Relaxed structures: Mn2Co4GeSb

In Mn2Co4GeSb, every Ge atom was replaced by Si or Sn. Each began in the structure of Mn2Co4GeSb, and the atoms and the lattice relaxed within its symmetry.

Mn2Co4SnSb (R-3m), held on the lattice of Mn2Co4GeSb, spin-polarized, relaxed in LDA (GPAW):
{"group": "R-3m", "cell": {"a": 4.052, "c": 19.902}, "sites": [["Co", "6c", 0, 0, 0.1238], ["Co", "6c", 0, 0, 0.3739], ["Mn", "6c", 0, 0, 0.2487], ["Sb", "3a", 0, 0, 0], ["Sn", "3b", 0, 0, 0.5]]}
